Relaxed structures: In2SeS

One point defect at a time was put into In2SeS: Se vacancy (site 1 of 3); S interstitial; Se interstitial. The perfect cell has 36 atoms. Its lattice was held, and the atoms relaxed.

In2SeS (P3m1), relaxed in r2SCAN+D3(BJ) (our DFT code):
{"group": "P3m1", "cell": {"a": 3.948, "c": 24.841}, "sites": [["In", "1a", 0, 0, 0.0006], ["In", "1a", 0, 0, 0.8884], ["In", "1b", "1/3", "2/3", 0.5547], ["In", "1b", "1/3", "2/3", 0.6672], ["In", "1c", "2/3", "1/3", 0.2221], ["In", "1c", "2/3", "1/3", 0.3341], ["S", "1b", "1/3", "2/3", 0.0457], ["S", "1c", "2/3", "1/3", 0.5096], ["S", "1c", "2/3", "1/3", 0.7123], ["Se", "1a", 0, 0, 0.1697], ["Se", "1a", 0, 0, 0.3865], ["Se", "1b", "1/3", "2/3", 0.836]]}

In2SeS (P3m1), relaxed in rVV10 (our DFT code):
{"group": "P3m1", "cell": {"a": 4.033, "c": 24.631}, "sites": [["In", "1a", 0, 0, 0.113], ["In", "1a", 0, 0, 0.9979], ["In", "1b", "1/3", "2/3", 0.6646], ["In", "1b", "1/3", "2/3", 0.7795], ["In", "1c", "2/3", "1/3", 0.3313], ["In", "1c", "2/3", "1/3", 0.4467], ["S", "1b", "1/3", "2/3", 0.2852], ["S", "1b", "1/3", "2/3", 0.4927], ["S", "1c", "2/3", "1/3", 0.9518], ["Se", "1a", 0, 0, 0.6107], ["Se", "1a", 0, 0, 0.8332], ["Se", "1c", "2/3", "1/3", 0.1667]]}

In2SeS (P3m1), relaxed in r2SCAN+D4 (our DFT code):
{"group": "P3m1", "cell": {"a": 3.953, "c": 24.998}, "sites": [["In", "1a", 0, 0, 0.1113], ["In", "1a", 0, 0, 0.9997], ["In", "1b", "1/3", "2/3", 0.6663], ["In", "1b", "1/3", "2/3", 0.7777], ["In", "1c", "2/3", "1/3", 0.333], ["In", "1c", "2/3", "1/3", 0.4449], ["S", "1b", "1/3", "2/3", 0.2882], ["S", "1b", "1/3", "2/3", 0.4897], ["S", "1c", "2/3", "1/3", 0.9549], ["Se", "1a", 0, 0, 0.6142], ["Se", "1a", 0, 0, 0.8298], ["Se", "1c", "2/3", "1/3", 0.1634]]}

In2SeS (P3m1), relaxed in HSE06+D3 (VASP):
{"group": "P3m1", "cell": {"a": 3.949, "c": 25.35}, "sites": [["In", "1a", 0, 0, 0.0007], ["In", "1a", 0, 0, 0.1108], ["In", "1b", "1/3", "2/3", 0.6667], ["In", "1b", "1/3", "2/3", 0.7766], ["In", "1c", "2/3", "1/3", 0.3339], ["In", "1c", "2/3", "1/3", 0.4443], ["S", "1b", "1/3", "2/3", 0.2902], ["S", "1b", "1/3", "2/3", 0.488], ["S", "1c", "2/3", "1/3", 0.957], ["Se", "1a", 0, 0, 0.6157], ["Se", "1a", 0, 0, 0.8275], ["Se", "1c", "2/3", "1/3", 0.1617]]}

A neutral Se vacancy (site 1 of 3) in In2SeS (P3m1), 36-atom cell, relaxed in r2SCAN+D3(BJ) (our DFT code):
{"group": "P31m", "cell": {"a": 6.838, "c": 24.841}, "sites": [["In", "1a", 0, 0, 0.0013], ["In", "1a", 0, 0, 0.8888], ["In", "2b", "1/3", "2/3", 0.0006], ["In", "2b", "1/3", "2/3", 0.8883], ["In", "3c", 0, 0.2822, 0.3397], ["In", "3c", 0, 0.3187, 0.2263], ["In", "3c", 0, 0.6657, 0.5512], ["In", "3c", 0, 0.6661, 0.6639], ["S", "3c", 0, 0.3314, 0.5059], ["S", "3c", 0, 0.3329, 0.709], ["S", "3c", 0, 0.6656, 0.046], ["Se", "1a", 0, 0, 0.167], ["Se", "2b", "1/3", "2/3", 0.1772], ["Se", "2b", "1/3", "2/3", 0.3844], ["Se", "3c", 0, 0.6672, 0.8358]]}

A neutral Se vacancy (site 1 of 3) in In2SeS (P3m1), 36-atom cell, relaxed in rVV10 (our DFT code):
{"group": "P31m", "cell": {"a": 6.986, "c": 24.631}, "sites": [["In", "1a", 0, 0, 0.1125], ["In", "1a", 0, 0, 0.9969], ["In", "2b", "1/3", "2/3", 0.1131], ["In", "2b", "1/3", "2/3", 0.9978], ["In", "3c", 0, 0.2823, 0.6585], ["In", "3c", 0, 0.3199, 0.7753], ["In", "3c", 0, 0.6657, 0.4502], ["In", "3c", 0, 0.6659, 0.3345], ["S", "3c", 0, 0.3311, 0.4965], ["S", "3c", 0, 0.3327, 0.2884], ["S", "3c", 0, 0.6653, 0.9513], ["Se", "1a", 0, 0, 0.8358], ["Se", "2b", "1/3", "2/3", 0.6124], ["Se", "2b", "1/3", "2/3", 0.8261], ["Se", "3c", 0, 0.6673, 0.1669]]}

A neutral Se vacancy (site 1 of 3) in In2SeS (P3m1), 36-atom cell, relaxed in r2SCAN+D4 (our DFT code):
{"group": "P31m", "cell": {"a": 6.847, "c": 24.998}, "sites": [["In", "1a", 0, 0, 0.111], ["In", "1a", 0, 0, 0.9991], ["In", "2b", "1/3", "2/3", 0.1115], ["In", "2b", "1/3", "2/3", 0.9997], ["In", "3c", 0, 0.2828, 0.6607], ["In", "3c", 0, 0.3187, 0.7735], ["In", "3c", 0, 0.6658, 0.4485], ["In", "3c", 0, 0.6661, 0.3364], ["S", "3c", 0, 0.3316, 0.4934], ["S", "3c", 0, 0.3329, 0.2916], ["S", "3c", 0, 0.6657, 0.9547], ["Se", "1a", 0, 0, 0.8324], ["Se", "2b", "1/3", "2/3", 0.6161], ["Se", "2b", "1/3", "2/3", 0.8222], ["Se", "3c", 0, 0.6672, 0.1636]]}

A neutral S interstitial in In2SeS (P3m1), 36-atom cell, relaxed in r2SCAN+D3(BJ) (our DFT code):
37
Lattice="5.922 -3.4191 0 0 -6.8382 0 0 0 -24.8408" pbc="T T T"
In 3.953 -6.845 -24.7
In 1.995 -3.438 -24.734
In 0.022 -0.015 -24.732
In 1.984 -3.43 -21.955
In 0.013 -0.009 -21.954
In 3.95 -6.842 -21.929
Se 0.014 -2.285 -20.654
Se 3.957 -2.293 -20.656
Se 1.974 -5.701 -20.644
S 5.896 -7.963 -17.74
S 3.929 -4.548 -17.712
S 1.955 -1.129 -17.712
In 3.936 -9.103 -16.606
In 1.941 -5.679 -16.616
In 5.903 -5.696 -16.606
In 1.934 -5.674 -13.835
In 5.896 -5.681 -13.823
In 3.921 -2.264 -13.823
S 5.886 -7.956 -12.684
S 1.952 -7.949 -12.73
S 3.912 -4.553 -12.73
Se 5.865 -3.62 -9.89
Se 2.125 -3.259 -9.891
Se 3.767 -6.727 -9.471
In 0.043 -4.576 -9.095
In 3.892 -4.369 -8.26
In 1.788 -1.176 -8.26
S 0.944 -5.097 -6.895
In 3.857 -4.366 -5.474
In 1.76 -1.161 -5.474
In 0.009 -4.565 -4.724
Se 3.749 -6.724 -4.266
Se 5.833 -3.585 -3.862
Se 2.07 -3.262 -3.861
S 3.974 -9.112 -0.985
S 1.993 -5.714 -1.011
S 0.005 -2.31 -0.985

A neutral S interstitial in In2SeS (P3m1), 36-atom cell, relaxed in rVV10 (our DFT code):
37
Lattice="6.0499 -3.4929 0 0 -6.9858 0 0 0 -24.6314" pbc="T T T"
In 0.02 -6.992 -24.551
In 2.034 -3.505 -24.551
In 4.035 -6.985 -24.523
In 0.012 -6.988 -21.73
In 4.034 -6.983 -21.708
In 2.027 -3.498 -21.73
Se 2.017 -5.819 -20.403
Se 0.013 -2.328 -20.416
Se 4.042 -2.335 -20.415
S 2.003 -8.14 -17.623
S 6.028 -8.136 -17.644
S 4.02 -4.648 -17.623
In 4.025 -9.302 -16.505
In 1.99 -5.804 -16.515
In 6.037 -5.817 -16.505
In 1.984 -5.802 -13.692
In 6.026 -5.799 -13.679
In 4.003 -2.317 -13.679
S 1.998 -8.121 -12.57
S 3.999 -4.654 -12.571
S 6.015 -8.129 -12.542
Se 5.995 -3.71 -9.869
Se 2.174 -3.341 -9.87
Se 3.84 -6.877 -9.492
In 0.029 -4.677 -9.081
In 3.98 -4.49 -8.219
In 1.842 -1.206 -8.218
S 0.956 -5.211 -6.851
In 3.941 -4.478 -5.383
In 1.811 -1.181 -5.383
In 6.039 -8.149 -4.663
Se 3.827 -6.871 -4.126
Se 5.958 -3.647 -3.764
Se 2.101 -3.344 -3.763
S 2.033 -5.829 -1.051
S 4.057 -9.301 -1.023
S 0.002 -2.353 -1.022

A neutral S interstitial in In2SeS (P3m1), 36-atom cell, relaxed in r2SCAN+D4 (our DFT code):
37
Lattice="5.9299 -3.4236 0 0 -6.8473 0 0 0 -24.9976" pbc="T T T"
In 3.959 -6.853 -24.852
In 1.996 -3.44 -24.881
In 0.022 -0.013 -24.881
In 3.957 -6.852 -22.076
In 1.988 -3.436 -22.098
In 0.014 -0.009 -22.098
Se 1.979 -5.71 -20.789
Se 0.015 -2.289 -20.8
Se 3.964 -2.296 -20.8
S 5.904 -7.974 -17.836
S 3.934 -4.553 -17.81
S 1.957 -1.13 -17.809
In 3.941 -9.115 -16.704
In 1.944 -5.687 -16.713
In 5.91 -5.703 -16.704
In 1.937 -5.683 -13.928
In 5.903 -5.69 -13.917
In 3.926 -2.267 -13.917
S 1.953 -7.961 -12.824
S 5.895 -7.968 -12.78
S 3.918 -4.558 -12.823
Se 5.87 -3.623 -9.939
Se 2.123 -3.265 -9.937
Se 3.772 -6.739 -9.515
In 0.042 -4.584 -9.136
In 3.895 -4.375 -8.307
In 1.787 -1.177 -8.307
S 0.944 -5.108 -6.937
In 3.864 -4.369 -5.516
In 1.762 -1.161 -5.515
In 0.013 -4.572 -4.764
Se 3.757 -6.733 -4.313
Se 5.842 -3.589 -3.9
Se 2.075 -3.265 -3.901
S 3.978 -9.125 -0.977
S 1.995 -5.719 -1.001
S 0.006 -2.31 -0.977

A neutral Se interstitial in In2SeS (P3m1), 36-atom cell, relaxed in r2SCAN+D3(BJ) (our DFT code):
37
Lattice="5.922 -3.4191 0 0 -6.8382 0 0 0 -24.8408" pbc="T T T"
In 3.941 -6.842 -24.694
In 1.981 -3.423 -24.694
In 0 -0.011 -24.713
In 3.945 -6.839 -21.922
In 1.977 -3.42 -21.922
In 0 -0.006 -21.936
Se 1.969 -5.702 -20.633
Se 0 -2.28 -20.633
Se 3.953 -2.283 -20.633
S 1.974 -7.967 -17.713
S 0 -4.544 -17.749
S 3.948 -4.548 -17.713
In 3.962 -9.099 -16.617
In 1.96 -5.68 -16.617
In 0 -2.28 -16.612
In 3.952 -9.1 -13.837
In 1.97 -5.681 -13.837
In 0 -2.259 -13.831
S 1.981 -7.961 -12.741
S 0 -4.537 -12.688
S 3.941 -4.542 -12.741
Se 0 -0.254 -9.924
Se 3.727 -6.676 -9.777
Se 2.195 -3.257 -9.777
In 0 -4.53 -9.343
In 1.93 -7.908 -8.272
In 3.992 -4.489 -8.272
Se 0 -5.323 -6.935
In 1.931 -7.889 -5.462
In 3.991 -4.47 -5.462
In 0 -4.497 -4.563
Se 3.757 -6.671 -3.978
Se 2.165 -3.252 -3.978
Se 0 -0.178 -3.843
S 3.954 -9.113 -0.971
S 1.968 -5.694 -0.971
S 0 -2.307 -0.966

A neutral Se interstitial in In2SeS (P3m1), 36-atom cell, relaxed in rVV10 (our DFT code):
37
Lattice="6.0499 -3.4929 0 0 -6.9858 0 0 0 -24.6314" pbc="T T T"
In 4.027 -6.994 -24.511
In 2.023 -3.502 -24.511
In 0 -0.015 -24.53
In 4.029 -6.99 -21.698
In 2.021 -3.497 -21.698
In 0 -0.01 -21.713
Se 2.011 -5.827 -20.393
Se 0 -2.332 -20.394
Se 4.039 -2.334 -20.393
S 0 -4.64 -17.652
S 2.017 -8.137 -17.629
S 4.032 -4.644 -17.629
In 4.044 -9.296 -16.52
In 2.006 -5.803 -16.52
In 0 -2.322 -16.516
In 4.027 -9.297 -13.699
In 2.023 -5.804 -13.699
In 0 -2.29 -13.695
S 2.024 -8.128 -12.583
S 0 -4.628 -12.562
S 4.026 -4.635 -12.583
Se 0 -0.267 -9.902
Se 3.801 -6.817 -9.759
Se 2.248 -3.324 -9.759
In 0 -4.619 -9.331
In 1.977 -8.081 -8.224
In 4.073 -4.589 -8.224
Se 0 -5.489 -6.896
In 1.978 -8.057 -5.367
In 4.071 -4.564 -5.367
In 0 -4.576 -4.511
Se 3.847 -6.815 -3.864
Se 2.202 -3.322 -3.864
Se 0 -0.159 -3.741
S 4.039 -9.314 -1.006
S 2.011 -5.821 -1.006
S 0 -2.363 -1.002

A neutral Se interstitial in In2SeS (P3m1), 36-atom cell, relaxed in r2SCAN+D4 (our DFT code):
37
Lattice="5.9299 -3.4236 0 0 -6.8473 0 0 0 -24.9976" pbc="T T T"
In 0 -0.011 -24.862
In 3.947 -6.852 -24.846
In 1.983 -3.429 -24.846
In 3.949 -6.849 -22.068
In 1.981 -3.425 -22.068
In 0 -0.005 -22.08
Se 1.972 -5.709 -20.778
Se 0 -2.283 -20.78
Se 3.958 -2.286 -20.778
S 1.977 -7.978 -17.81
S 0 -4.55 -17.845
S 3.953 -4.554 -17.81
In 3.966 -9.112 -16.714
In 1.964 -5.688 -16.714
In 0 -2.282 -16.71
In 3.958 -9.112 -13.93
In 1.972 -5.688 -13.93
In 0 -2.263 -13.925
S 1.983 -7.972 -12.834
S 0 -4.543 -12.782
S 3.947 -4.548 -12.834
Se 0 -0.248 -9.973
Se 3.736 -6.685 -9.825
Se 2.194 -3.261 -9.825
In 0 -4.535 -9.379
In 1.932 -7.917 -8.322
In 3.998 -4.494 -8.322
Se 0 -5.332 -6.974
In 1.933 -7.899 -5.505
In 3.997 -4.475 -5.505
In 0 -4.505 -4.6
Se 3.762 -6.68 -4.02
Se 2.168 -3.256 -4.02
Se 0 -0.18 -3.882
S 3.959 -9.127 -0.965
S 1.971 -5.704 -0.965
S 0 -2.309 -0.959

A neutral Se interstitial in In2SeS (P3m1), 36-atom cell, relaxed in HSE06+D3 (VASP):
37
Lattice="5.9232 -3.4198 0 0 -6.8395 0 0 0 -25.3499" pbc="T T T"
In 3.944 -6.842 -25.18
In 1.979 -3.423 -25.18
In 0 -0.006 -25.19
In 3.945 -6.838 -22.398
In 1.978 -3.418 -22.398
In 0 -0.001 -22.406
Se 3.952 -9.119 -21.113
Se 1.971 -5.699 -21.113
Se 0 -2.279 -21.116
S 1.975 -7.97 -18.025
S 3.949 -4.551 -18.025
S 0 -4.548 -18.049
In 3.958 -9.105 -16.932
In 1.966 -5.686 -16.932
In 0 -2.278 -16.93
In 3.949 -9.108 -14.144
In 1.974 -5.688 -14.144
In 0 -2.263 -14.141
S 1.978 -7.967 -13.051
S 3.945 -4.547 -13.051
S 0 -4.544 -13.02
Se 0 -0.232 -10.063
Se 3.739 -6.677 -9.92
Se 2.184 -3.258 -9.92
In 0 -4.523 -9.441
In 1.932 -7.906 -8.426
In 3.991 -4.486 -8.426
Se 0 -5.344 -7.058
In 1.932 -7.891 -5.607
In 3.991 -4.471 -5.607
In 0 -4.5 -4.698
Se 3.757 -6.671 -4.127
Se 2.166 -3.252 -4.127
Se 0 -0.184 -3.989
S 3.953 -9.117 -0.937
S 1.97 -5.697 -0.937
S 0 -2.297 -0.932
